Crystal record: Ti2Os3RuSi2 (Pn-3m)

This crystal was modelled from TiRu2Si (Fm-3m) by replacing 75% of the Ru by Os in an ordered pattern.

Method
The geometry is from r2SCAN (VASP, 450 eV cutoff) under symmetry constraints. Single-point runs followed with the hybrid HSE06 (VASP). Values from PBEsol (Quantum ESPRESSO) and the machine-learned potential PET-OMAD-S follow a separate relaxation.

Computing times, on virtual CPUs of a shared Intel Xeon server
Method | k-points | One run
r2SCAN (VASP) | 6×6×6 | not given
r2SCAN (GPAW) | 6×6×6 | 15 min on 8 CPUs
PBEsol (Quantum ESPRESSO) | 6×6×6 | not given
MS-PBEl (VASP) | 6×6×6 | not given
HSE06 (VASP) | 3×3×3 | not given
M06-SX (VASP) | 3×3×3 | not given
PET-OMAD-S | n/a | under 1 s on 1 CPU
One run is the wall time to compute the 16-atom cell from scratch, at fixed geometry with those k-points, plus any analysis of its bands, orbitals and charges, which differs between methods.

Spin-orbit coupling is left out of the properties listed below, though the crystal holds Os.

Structure
Cubic, Pn-3m (No. 224, origin choice 1), with a = 5.999 Å
Si 4b (1/4, 1/4, 1/4)
Ti 4c (1/4, 1/4, 3/4)
Os 6d (0, 0, 1/2)
Ru 2a (0, 0, 0)

Properties
Property | Method and value
Band gap (eV) | r2SCAN gives 0.09, HSE06 gives 0.75, PBEsol gives 0.00
Formation energy (eV/atom) | r2SCAN gives −0.786, PBEsol gives −0.716, PET-OMAD-S gives −0.718
Volume per atom (Å³) | r2SCAN gives 13.50, PBEsol gives 13.31, PET-OMAD-S gives 13.30
Bulk modulus (GPa) | PET-OMAD-S gives 262

The r2SCAN gap is so narrow that the bands may be crossed or inverted. The hybrid M06-SX in the program VASP disagrees on the band gap, giving 1.01 eV.

Stability
At 0 K, PET-OMAD-S finds no imaginary vibration at the zone centre.